Relaxed structures: GaAl2

In GaAl2, every Ga atom was replaced by Si, Zn or In. Each began in the structure of GaAl2, and the atoms and the lattice relaxed within its symmetry.

SiAl2 (P-3m1), unstable to distortion according to a learned potential, relaxed in PBEsol (GPAW):
{"group": "P-3m1", "cell": {"a": 2.84, "c": 13.328}, "sites": [["Al", "2c", 0, 0, 0.2612], ["Al", "2d", "1/3", "2/3", 0.9127], ["Si", "2d", "1/3", "2/3", 0.4235]]}

ZnAl2 (P-3m1), relaxed in PBEsol (GPAW):
{"group": "P-3m1", "cell": {"a": 2.834, "c": 13.446}, "sites": [["Al", "2c", 0, 0, 0.2584], ["Al", "2d", "1/3", "2/3", 0.9131], ["Zn", "2d", "1/3", "2/3", 0.4217]]}

SiAl2 (P-3m1), held on the lattice of GaAl2, relaxed in PBEsol (GPAW):
{"group": "P-3m1", "cell": {"a": 2.87, "c": 14.086}, "sites": [["Al", "2c", 0, 0, 0.2581], ["Al", "2d", "1/3", "2/3", 0.9143], ["Si", "2d", "1/3", "2/3", 0.4206]]}
